Tetragonal Y2ScZn3 from first principles

Y2ScZn3 was derived from Y2ScCu3 (P4/mmm) by replacing Cu by Zn.

Method
The geometry is from r2SCAN (500 eV cutoff) under symmetry constraints. Values from the hybrid HSE06 follow a separate relaxation.

Computing times, on virtual CPUs of a shared AMD EPYC server
Method | k-points | One run
r2SCAN | 12×12×4 | 53 s on 1 CPU
r2SCAN+SOC | 12×12×4 | 69 s on 2 CPUs
HSE06 | 10×10×3 | 44 s on 4 CPUs
One run is the wall time to compute the 6-atom cell from scratch, at fixed geometry with those k-points, plus any analysis of its bands, orbitals and charges, which differs between methods.

The plasma energy is the unscreened one, from the bands' slopes on the Fermi surface, which was sampled on a fine grid of its own, and not on the k-mesh. It is not the plasmon's energy, which is shifted by transitions between bands. Among metals that have been measured, Drude fits to optical data mostly come within 10% of such values for simple and noble metals. They are up to about 40% lower for transition metals and their compounds, and lower still for strongly correlated ones. The mean over directions is a root mean square. The resistivity is only the part that phonons cause in a perfect, ordered crystal, by the Boltzmann equation with harmonic phonons and no thermal expansion. In tests, half of 74 compounds measured 1.1 to 2 times r2SCAN's value, or 1.2 to 2.1 times PBEsol's, in part from their defects. A quarter measured more, carbides often several times as much, and a few about a third less than was computed. With a mean free path under about 3 nm a real metal's resistivity begins to saturate. That is left out, and may be why PBEsol puts titanium's and vanadium's about 25% high. Vanadium's is 60% high in r2SCAN, which makes its coupling too strong. The mean over directions is the inverse of the mean conductivity, and is near a polycrystal's value. HSE06 tends to make a metal's bands too wide and its moments too large, so a GGA is often nearer to measurement.

Structure
The crystal is tetragonal (P4/mmm). Its primitive cell in fractional coordinates:
a, b, c = 3.485, 3.485, 10.479 Å; α, β, γ = 90°, 90°, 90°
Sc 0 0 0
Zn 0.5 0.5 0.5
Zn 0.5 0.5 0.145
Zn 0.5 0.5 0.855
Y 0 0 0.3262
Y 0 0 0.6738

Properties
Formation energy (eV/atom): r2SCAN gives −0.399, HSE06 gives −0.389
Volume per atom (Å³): r2SCAN gives 21.21, HSE06 gives 21.66
Resistivity from phonons at 300 K (mean over directions), in μΩ cm: r2SCAN gives 42.8
Drude plasma energy (mean over directions), in eV: r2SCAN gives 4.07

It has no band gap in r2SCAN, and the states at the Fermi level are mainly Y d and Sc d. It has none in HSE06 either. PBEsol in a DFT program disagrees on the resistivity from phonons at 300 K (mean over directions), giving 66.3 μΩ cm.

Stability
At 0 K, r2SCAN finds no imaginary vibration in a supercell of 192 atoms.